Relaxed structures: AgNCO

In AgNCO, one N atom in 12 was replaced by Be, B or Se. All runs used one cell of 48 atoms, in which the atoms and the lattice relaxed.

Be substituting for N in AgNCO (P21/m), 1 in 12, spin-polarized, relaxed in r2SCAN+D3(BJ):
48
Lattice="3.2891 6.1704 -5.7853 3.2891 -6.1704 -5.7853 -9.7919 0 0.0371" pbc="T T T"
O 4.983 1.41 -9.497
C 4.11 -1.543 -9.446
O -1.329 1.219 -9.222
O 1.831 1.508 -9.164
C -2.462 -1.543 -9.147
C 0.87 -1.543 -9.127
O 4.634 -1.543 -8.391
C -4.339 1.567 -8.376
O 1.375 -1.543 -8.054
C -1.019 1.215 -8.083
C 2.232 1.398 -8.052
O -2.097 -1.543 -8.016
N -3.872 1.701 -7.286
N 2.593 -4.351 -6.911
N -0.755 -4.275 -6.906
N -0.755 1.19 -6.906
N 2.593 1.265 -6.911
Ag -2.99 -3.237 -5.969
Ag -2.99 0.152 -5.969
Ag -0.326 -5.986 -5.756
Ag -5.832 -2.893 -5.828
Ag -5.832 -0.192 -5.828
Ag -0.326 2.901 -5.756
Ag -3.509 3.09 -5.755
Ag -3.509 6.166 -5.755
Ag 3.176 -6.014 -5.717
Ag 0.601 -3.043 -5.706
Ag 0.601 -0.042 -5.706
Ag 3.176 2.929 -5.717
N 0.299 4.628 -4.748
Be -4.332 -1.543 -4.592
N -2.621 -1.543 -4.476
N -6.092 4.628 -4.512
N -2.92 4.628 -4.429
N 1.095 -1.543 -4.256
O 1.694 1.675 -3.711
C -2.124 -1.543 -3.369
O -1.458 1.577 -3.378
O -4.618 1.866 -3.437
C -5.152 -1.543 -3.143
C 1.107 -1.543 -3.06
C -7.628 1.518 -2.591
O -1.686 -1.543 -2.283
C -1.057 1.688 -2.267
C -4.308 1.87 -2.298
O -5.84 -1.543 -2.216
O -8.652 -1.543 -1.833
N -7.161 1.384 -1.5

Be substituting for N in AgNCO (P21/m), 1 in 12, spin-polarized, relaxed in rVV10:
48
Lattice="3.5156 6.4157 -5.9585 3.5156 -6.4157 -5.9585 -9.9101 0 0.3542" pbc="T T T"
Ag 0.314 0.03 -11.592
O 5.458 1.662 -9.694
C 4.538 -1.604 -9.55
O -1.101 1.33 -9.394
O 2.184 1.626 -9.446
C 1.195 -1.604 -9.176
C -2.151 -1.604 -9.113
C -0.658 1.417 -8.288
C 2.635 1.578 -8.334
C -3.951 1.694 -8.252
O -4.801 -1.604 -8.152
O 1.696 -1.604 -8.089
O -1.736 -1.604 -7.988
N -0.203 -4.715 -7.17
N 3.075 -4.719 -7.208
N -0.203 1.507 -7.17
N 3.075 1.511 -7.208
N -3.422 1.719 -7.164
Ag 0.084 -6.344 -5.873
Ag 3.443 -6.338 -5.894
Ag 0.084 3.136 -5.873
Ag 3.443 3.13 -5.894
Ag -3.108 -3.27 -5.834
Ag 0.335 -3.179 -5.814
Ag 0.335 -0.029 -5.814
Ag -3.108 0.062 -5.834
Ag -6.033 -2.969 -5.696
Ag -6.033 -0.239 -5.696
Ag -3.202 3.177 -5.633
N 0.424 4.812 -4.649
N 0.706 -1.604 -4.453
Be -4.589 -1.604 -4.39
N -2.862 -1.604 -4.348
N -6.082 4.812 -4.292
N -2.839 4.812 -4.312
O 1.942 1.546 -3.735
O -1.331 1.582 -3.488
O -4.617 1.878 -3.435
C -2.215 -1.604 -3.306
C 1.009 -1.604 -3.281
C -5.276 -1.604 -2.875
C -0.88 1.63 -2.375
O -1.644 -1.604 -2.273
C -7.467 1.514 -2.293
C -4.173 1.791 -2.33
O -5.836 -1.604 -1.854
O -8.613 -1.604 -1.768
N -6.938 1.489 -1.206

B substituting for N in AgNCO (P21/m), 1 in 12, relaxed in r2SCAN+D3(BJ):
48
Lattice="3.1409 6.1527 -5.5686 3.1409 -6.1527 -5.5686 -9.9107 0 -0.2981" pbc="T T T"
Ag -3.545 -0.002 -11.423
Ag -0.199 0.019 -11.255
O -1.595 1.332 -9.15
O 1.643 1.616 -9.112
C -2.456 -1.538 -9.033
C 4.201 -1.538 -8.953
O 4.985 1.6 -8.951
C 0.888 -1.538 -8.862
O -5.237 -1.538 -8.169
C -4.475 1.607 -8.148
C -1.207 1.393 -8.031
C 2.027 1.632 -7.988
O -2.094 -1.538 -7.909
O 1.319 -1.538 -7.754
N -4.031 -4.668 -7.036
N -4.031 1.591 -7.036
N -0.836 -4.542 -6.895
N -0.836 1.466 -6.895
N 2.381 -4.713 -6.843
N 2.381 1.637 -6.843
Ag -6.685 3.078 -5.855
Ag -0.116 -6.116 -5.691
Ag -0.116 3.04 -5.691
Ag -3.34 3.058 -5.687
Ag -4.361 -2.965 -5.646
Ag -0.205 -3.029 -5.578
Ag -4.361 -0.111 -5.646
Ag -0.205 -0.047 -5.578
Ag 2.867 -3.037 -5.538
Ag 2.867 -0.04 -5.538
B -5.873 -1.538 -4.809
N -2.783 -1.538 -4.838
N -5.928 4.615 -4.621
N 0.605 4.615 -4.496
N -2.666 4.615 -4.417
N 0.533 -1.538 -4.283
C -2.513 -1.538 -3.659
O -4.736 1.744 -3.582
O -1.498 1.461 -3.543
C -5.533 -1.538 -3.387
O 1.844 1.476 -3.383
C 1.007 -1.538 -3.181
C -7.616 1.469 -2.579
O -2.187 -1.538 -2.52
C -4.348 1.683 -2.462
O -8.411 -1.538 -2.402
C -1.114 1.444 -2.42
O -5.223 -1.538 -2.268

B substituting for N in AgNCO (P21/m), 1 in 12, relaxed in rVV10:
48
Lattice="3.2737 6.3536 -5.67 3.2737 -6.3536 -5.67 -10.0124 0 -0.1246" pbc="T T T"
Ag -0.031 0.043 -11.35
O -1.489 1.352 -9.184
O 1.791 1.705 -9.245
C 4.295 -1.588 -9.116
O 5.216 1.638 -9.109
C -2.417 -1.588 -9.048
C 0.969 -1.588 -8.976
O -5.21 -1.588 -8.162
C -1.053 1.397 -8.07
C -4.337 1.624 -8.124
C 2.211 1.699 -8.121
O -2.011 -1.588 -7.926
O 1.442 -1.588 -7.874
N 2.612 -4.853 -6.981
N -3.877 -4.758 -7.005
N -3.877 1.581 -7.005
N 2.612 1.676 -6.981
N -0.618 -4.634 -6.944
N -0.618 1.458 -6.944
Ag -6.717 3.186 -5.789
Ag -6.717 6.344 -5.789
Ag -0.054 -6.29 -5.744
Ag 3.035 -3.122 -5.687
Ag 3.035 -0.055 -5.687
Ag -3.305 3.133 -5.68
Ag -0.054 3.113 -5.744
Ag -0.05 -3.11 -5.593
Ag -4.255 -3.042 -5.608
Ag -4.255 -0.134 -5.608
Ag -0.05 -0.067 -5.593
B -5.815 -1.588 -4.779
N -2.683 -1.588 -4.79
N -6.079 4.765 -4.527
N 0.516 4.765 -4.549
N -2.773 4.765 -4.421
N 0.58 -1.588 -4.257
C -2.435 -1.588 -3.595
O -1.483 1.472 -3.575
O -4.763 1.825 -3.514
O 1.943 1.539 -3.439
C -5.504 -1.588 -3.345
C 1.11 -1.588 -3.169
C -1.063 1.478 -2.451
C -7.611 1.553 -2.454
O -2.124 -1.588 -2.44
C -4.326 1.78 -2.4
O -8.374 -1.588 -2.221
O -5.23 -1.588 -2.206

B substituting for N in AgNCO (P21/m), 1 in 12, relaxed in r2SCAN+rVV10:
48
Lattice="3.101 6.1153 -5.5526 3.101 -6.1153 -5.5526 -9.8476 0 -0.3327" pbc="T T T"
Ag -3.555 0 -11.425
Ag -0.24 0.017 -11.248
O -1.621 1.324 -9.154
O 1.589 1.604 -9.103
C -2.469 -1.529 -9.025
C 4.149 -1.529 -8.92
O 4.904 1.58 -8.936
C 0.856 -1.529 -8.844
O -5.231 -1.529 -8.167
C -4.486 1.595 -8.168
C -1.234 1.386 -8.033
C 1.98 1.623 -7.98
O -2.112 -1.529 -7.898
O 1.288 -1.529 -7.735
N -4.037 -4.646 -7.058
N -4.037 1.589 -7.058
N -0.866 -4.518 -6.896
N -0.866 1.46 -6.896
N 2.339 -4.686 -6.837
N 2.339 1.629 -6.837
Ag -6.656 3.057 -5.873
Ag -0.132 -6.08 -5.685
Ag -4.335 -2.953 -5.655
Ag -4.335 -0.105 -5.655
Ag -3.341 3.041 -5.696
Ag -0.132 3.022 -5.685
Ag -0.23 -3.012 -5.573
Ag -0.23 -0.046 -5.573
Ag 2.829 -3.021 -5.519
Ag 2.829 -0.037 -5.519
B -5.849 -1.529 -4.815
N -2.761 -1.529 -4.841
N -5.894 4.586 -4.632
N 0.599 4.586 -4.482
N -2.657 4.586 -4.416
N 0.516 -1.529 -4.271
C -2.497 -1.529 -3.66
O -1.512 1.454 -3.55
O -4.722 1.734 -3.602
C -5.505 -1.529 -3.393
O 1.803 1.478 -3.383
C 0.993 -1.529 -3.17
C -7.587 1.462 -2.616
O -2.177 -1.529 -2.519
C -4.335 1.672 -2.481
O -8.357 -1.529 -2.427
C -1.121 1.435 -2.428
O -5.188 -1.529 -2.275

Se substituting for N in AgNCO (P21/m), 1 in 12, spin-polarized, relaxed in r2SCAN+D3(BJ):
48
Lattice="3.3959 6.4361 -5.568 3.3959 -6.4361 -5.568 -9.9964 0 0.0991" pbc="T T T"
Ag 0.092 -0.018 -11.009
N 0.563 -1.609 -9.689
O 1.838 1.587 -9.163
O 5.389 1.68 -9.133
O -1.381 1.382 -8.99
C 4.339 -1.609 -8.749
C -2.327 -1.609 -8.588
C 1.067 -1.609 -8.602
C 2.35 1.732 -8.096
C -0.912 1.457 -7.901
C -4.197 1.678 -7.923
O -5.222 -1.609 -7.544
O -1.835 -1.609 -7.505
O 1.563 -1.609 -7.522
N 2.869 1.867 -7.031
N -3.801 -4.884 -6.786
N -0.444 -4.742 -6.799
N -0.444 1.524 -6.799
N -3.801 1.666 -6.786
Ag -6.025 -3.711 -5.643
Ag -3.135 -3.268 -5.565
Ag -3.135 0.05 -5.565
Ag -6.025 0.493 -5.643
Ag 3.193 3.34 -5.578
Ag 3.193 6.314 -5.578
Ag 0.031 -6.393 -5.549
Ag 0.052 -3.178 -5.474
Ag 0.052 -0.04 -5.474
Ag 0.031 3.175 -5.549
Ag -3.304 3.236 -5.441
Se -6.174 -1.609 -4.276
N -2.664 -1.609 -4.323
N 0.514 4.827 -4.302
N 0.503 -1.609 -4.135
N -6.226 4.827 -4.103
O 1.993 1.538 -3.565
O -1.558 1.631 -3.595
O -4.776 1.836 -3.422
C -2.308 -1.609 -3.177
C 0.956 -1.609 -3.028
C -5.419 -1.609 -2.711
C -1.046 1.487 -2.528
C -7.593 1.54 -2.355
C -4.308 1.761 -2.333
O -1.954 -1.609 -2.045
O -8.581 -1.609 -1.832
O -4.98 -1.609 -1.59
N -0.527 1.351 -1.463

Se substituting for N in AgNCO (P21/m), 1 in 12, spin-polarized, relaxed in rVV10:
48
Lattice="3.5849 6.6939 -5.7326 3.5849 -6.6939 -5.7326 -10.0493 0 0.4091" pbc="T T T"
Ag 0.461 -0.034 -11.096
N 0.777 -1.673 -9.764
N -2.635 -1.673 -9.65
O 2.142 1.725 -9.353
O 5.715 1.791 -9.392
C 4.597 -1.673 -8.968
O -1.08 1.466 -9.042
C 1.317 -1.673 -8.68
C -2.095 -1.673 -8.57
C 2.691 1.874 -8.293
C -0.58 1.539 -7.955
C -3.893 1.789 -7.87
O 1.836 -1.673 -7.598
O -1.584 -1.673 -7.485
O -5 -1.673 -7.449
N 3.27 2.014 -7.245
N -0.061 -4.952 -6.863
N -0.061 1.605 -6.863
N -3.443 -5.124 -6.742
N -3.443 1.777 -6.742
Ag 3.459 3.48 -5.739
Ag 3.459 6.561 -5.739
Ag 0.245 -6.654 -5.604
Ag 0.245 3.307 -5.604
Ag -6.035 -3.785 -5.517
Ag -3.073 -3.393 -5.542
Ag 0.203 -3.315 -5.531
Ag -3.073 0.046 -5.542
Ag 0.203 -0.032 -5.531
Ag -6.035 0.438 -5.517
Ag -3.124 3.381 -5.363
N 0.548 5.02 -4.356
N -2.779 -1.673 -4.307
N 0.448 -1.673 -4.193
Se -6.319 -1.673 -4.122
O 2.13 1.556 -3.66
O -1.443 1.622 -3.62
O -4.665 1.881 -3.31
C -2.353 -1.673 -3.172
C 0.94 -1.673 -3.088
C -5.456 -1.673 -2.588
C -0.894 1.473 -2.56
C -4.165 1.808 -2.223
C -7.478 1.557 -2.138
O -1.952 -1.673 -2.044
O -8.618 -1.673 -1.585
O -4.97 -1.673 -1.486
N -0.315 1.333 -1.512

Se substituting for N in AgNCO (P21/m), 1 in 12, spin-polarized, relaxed in r2SCAN+rVV10:
48
Lattice="3.3538 6.3922 -5.5533 3.3538 -6.3922 -5.5533 -9.934 0 0.0613" pbc="T T T"
Ag 0.045 -0.019 -11.003
N 0.531 -1.598 -9.675
O 1.791 1.571 -9.158
O 5.311 1.672 -9.117
O -1.412 1.37 -9.002
C 4.286 -1.598 -8.72
C -2.338 -1.598 -8.592
C 1.035 -1.598 -8.586
C 2.297 1.714 -8.087
C -0.945 1.446 -7.911
C -4.21 1.67 -7.944
O -5.21 -1.598 -7.553
O -1.847 -1.598 -7.507
O 1.533 -1.598 -7.506
N 2.806 1.847 -7.017
N -3.815 -4.852 -6.807
N -0.482 -4.71 -6.807
N -0.482 1.514 -6.807
N -3.815 1.656 -6.807
Ag -5.995 -3.689 -5.669
Ag -5.995 0.493 -5.669
Ag -3.115 -3.251 -5.579
Ag -3.115 0.055 -5.579
Ag 3.142 3.315 -5.561
Ag 3.142 6.273 -5.561
Ag 0.003 -6.35 -5.545
Ag 0.039 -3.16 -5.474
Ag 0.039 -0.036 -5.474
Ag -3.309 3.215 -5.45
Ag 0.003 3.154 -5.545
Se -6.139 -1.598 -4.287
N -2.645 -1.598 -4.328
N 0.502 4.794 -4.288
N 0.497 -1.598 -4.128
N -6.19 4.794 -4.124
O 1.957 1.524 -3.563
O -1.563 1.625 -3.605
O -4.766 1.826 -3.448
C -2.296 -1.598 -3.179
C 0.942 -1.598 -3.017
C -5.39 -1.598 -2.718
C -1.057 1.482 -2.534
C -7.563 1.526 -2.391
C -4.299 1.75 -2.357
O -1.947 -1.598 -2.044
O -8.537 -1.598 -1.856
O -4.96 -1.598 -1.593
N -0.548 1.349 -1.464
